Relaxed structures from a DFT study of Ti on Ce's site in CeO2 (Fm-3m)

They can include metastable forms and reference structures, such as a clean host or a free molecule. Learned potentials proposed many of the starting structures, and made any amorphous part.

A periodic cell (Ce19O40Ti, charge +1, net moment 1 μB), relaxed in DD-RSH-CAM:
60
Lattice="-2.7188 5.4377 8.1565 8.1565 5.4377 2.7188 -8.1565 5.4377 -2.7188" pbc="T T T"
O -4.3 3.974 -1.294
O -6.534 7.061 -1.108
Ce -2.744 2.712 0.009
Ce 0.011 5.405 0.019
Ce -2.659 8.133 0.037
Ce -5.385 5.513 0.074
O 0.834 9.932 0.986
O -1.324 3.89 1.337
O -4.075 6.851 1.336
O -4.084 9.579 1.348
O -4.047 4.13 1.443
O 1.397 4.266 1.391
O -1.353 6.61 1.419
O 4.075 6.673 1.396
O 1.353 7.013 1.357
O -6.786 6.682 1.485
O -1.416 9.296 1.519
Ce 0.064 2.711 2.723
Ce 2.756 5.447 2.746
Ce -5.397 8.139 2.744
Ce -2.681 10.8 2.721
Ce -2.7 5.365 2.754
Ce -0.041 8.074 2.796
O -9.247 9.162 3.847
O 6.951 6.581 3.852
O 1.409 9.403 3.927
O -1.35 4.135 4.013
O -1.379 12.279 3.975
O 1.348 3.967 4.12
O -4.042 6.678 4.055
O 1.442 6.681 4.102
O 4.181 6.861 4.117
O -3.97 9.397 4.061
O -6.656 9.557 4.112
O -4.138 12.113 4.085
O -1.295 6.839 4.213
O -1.314 9.553 4.164
Ce 2.734 8.113 5.45
Ce 0.036 10.8 5.431
Ce -5.431 10.882 5.439
Ce -2.638 13.541 5.417
Ce 0.028 5.327 5.474
Ce -2.717 8.13 5.463
O 1.392 9.553 6.722
O 1.235 6.83 6.809
O -4.142 6.896 6.755
O -4.146 9.625 6.801
O -1.316 11.97 6.776
O -6.659 12.118 6.813
O -3.983 12.402 6.843
O -1.376 9.252 6.863
O 4.088 9.384 6.905
O 1.414 12.269 6.872
O -1.616 6.444 7.034
Ti -3.018 5.653 7.93
Ce 0.044 13.495 8.098
Ce 0.038 8.125 8.231
Ce 2.743 10.847 8.154
O 1.463 9.391 9.477
O 4.241 9.778 9.678

A periodic cell (Ce19O40Ti, charge +1, atomic moments summing to 0.9 μB), relaxed in r2SCAN:
60
Lattice="-2.7188 5.4377 8.1565 8.1565 5.4377 2.7188 -8.1565 5.4377 -2.7188" pbc="T T T"
O -4.254 4.045 -1.339
O -6.603 6.974 -1.176
Ce -2.731 2.709 -0.008
Ce 0.007 5.403 0.016
Ce -5.423 5.488 0.037
Ce -2.661 8.127 0.023
O 0.881 9.823 1.063
O -1.339 3.969 1.343
O -4.065 4.078 1.399
O 1.399 4.177 1.367
O -6.786 6.735 1.439
O -1.349 6.705 1.413
O -4.052 6.8 1.368
O 4.08 6.755 1.368
O 1.368 6.909 1.379
O -1.305 9.416 1.428
O -4.004 9.519 1.366
Ce 0.063 2.692 2.711
Ce -2.705 5.371 2.741
Ce 2.759 5.438 2.736
Ce -5.398 8.135 2.741
Ce -2.675 10.834 2.74
Ce -0.016 8.079 2.783
O 6.98 6.61 3.891
O -9.319 9.261 3.9
O -1.335 4.059 4.025
O 1.385 9.448 3.988
O -1.345 12.211 4.016
O 1.407 4.023 4.085
O -4.053 6.744 4.085
O 1.404 6.733 4.102
O 4.162 6.803 4.102
O -6.707 9.503 4.105
O -4.028 9.475 4.094
O -1.343 9.48 4.117
O -4.085 12.182 4.084
O -1.337 6.766 4.192
Ce 0.018 10.806 5.44
Ce -5.433 10.868 5.442
Ce -2.658 13.555 5.434
Ce 0.018 5.346 5.468
Ce -2.738 8.117 5.477
Ce 2.732 8.123 5.454
O -4.12 6.822 6.792
O 1.288 6.782 6.815
O -1.365 9.351 6.826
O -4.135 9.546 6.807
O 1.373 9.496 6.776
O -1.349 12.069 6.789
O -6.702 12.195 6.816
O 1.377 12.209 6.822
O -4.031 12.303 6.82
O 4.087 9.452 6.873
O -1.578 6.501 7.04
Ti -2.935 5.579 8.01
Ce 0.007 13.531 8.098
Ce 0.019 8.12 8.212
Ce 2.739 10.859 8.171
O 1.446 9.464 9.524
O 4.28 9.71 9.681
